Relaxed structures: InGa2AlO6

Shear strain was applied to InGa2AlO6 between [0001] and [11-20]. The strain is the decrease of the right angle between them, in hundredths of a radian. Only the atoms relaxed in the strained cells.

InGa2AlO6 (R3), +1.12% shear strain between [0001] and [11-20], relaxed in r2SCAN (VASP):
10
Lattice="-4.5303 2.5099 1.4638 -4.5446 -0.0254 -2.9276 -4.5588 -2.5608 1.4638" pbc="T T T"
O -8.008 -0.828 -1.507
O -5.622 1.06 -1.342
O -5.636 -1.734 -0.27
Ga -11.721 -0.07 0
Al -8.879 -0.048 0
Ga -4.786 -0.031 -0.001
In -1.879 -0.008 -0.001
O -7.999 1.652 0.075
O -8.011 -0.959 1.434
O -5.626 0.585 1.612

InGa2AlO6 (R3), +1.12% shear strain between [0001] and [11-20], relaxed in PBEsol (VASP):
10
Lattice="-4.5326 2.5136 1.4659 -4.5468 -0.0255 -2.9319 -4.561 -2.5645 1.4659" pbc="T T T"
O -8.008 -0.829 -1.513
O -5.624 1.062 -1.346
O -5.638 -1.738 -0.27
Ga -11.736 -0.07 0
Al -8.879 -0.049 0
Ga -4.797 -0.032 -0.001
In -1.881 -0.008 -0.001
O -8 1.657 0.077
O -8.012 -0.964 1.438
O -5.628 0.586 1.615

InGa2AlO6 (R3), +2.25% shear strain between [0001] and [11-20], relaxed in r2SCAN (VASP):
10
Lattice="-4.516 2.4843 1.4638 -4.5446 -0.0511 -2.9276 -4.5731 -2.5864 1.4638" pbc="T T T"
O -8.009 -0.873 -1.507
O -5.616 1.032 -1.344
O -5.644 -1.763 -0.268
Ga -11.722 -0.14 0
Al -8.879 -0.097 0.001
Ga -4.787 -0.063 -0.001
In -1.879 -0.016 -0.002
O -7.992 1.606 0.074
O -8.017 -1.004 1.436
O -5.624 0.553 1.611

InGa2AlO6 (R3), +2.25% shear strain between [0001] and [11-20], relaxed in PBEsol (VASP):
10
Lattice="-4.5182 2.4879 1.4659 -4.5468 -0.0511 -2.9319 -4.5754 -2.5902 1.4659" pbc="T T T"
O -8.009 -0.873 -1.513
O -5.618 1.034 -1.348
O -5.646 -1.767 -0.268
Ga -11.737 -0.14 0.001
Al -8.879 -0.098 0.001
Ga -4.797 -0.064 -0.001
In -1.88 -0.016 -0.002
O -7.993 1.611 0.077
O -8.017 -1.009 1.44
O -5.625 0.554 1.614

InGa2AlO6 (R3), +3.38% shear strain between [0001] and [11-20], relaxed in r2SCAN (VASP):
10
Lattice="-4.5017 2.4586 1.4638 -4.5446 -0.0767 -2.9276 -4.5874 -2.6121 1.4638" pbc="T T T"
O -8.011 -0.918 -1.507
O -5.611 1.003 -1.345
O -5.652 -1.792 -0.266
Ga -11.723 -0.21 0
Al -8.879 -0.146 0.001
Ga -4.786 -0.095 -0.001
In -1.878 -0.023 -0.003
O -7.986 1.559 0.073
O -8.022 -1.049 1.437
O -5.621 0.52 1.61

InGa2AlO6 (R3), +3.38% shear strain between [0001] and [11-20], relaxed in PBEsol (VASP):
10
Lattice="-4.5039 2.4623 1.4659 -4.5468 -0.0768 -2.9319 -4.5897 -2.6159 1.4659" pbc="T T T"
O -8.011 -0.918 -1.513
O -5.611 1.006 -1.349
O -5.654 -1.796 -0.266
Ga -11.738 -0.21 0.001
Al -8.879 -0.147 0.001
Ga -4.797 -0.096 -0.002
In -1.879 -0.024 -0.003
O -7.986 1.564 0.077
O -8.023 -1.054 1.441
O -5.623 0.522 1.612
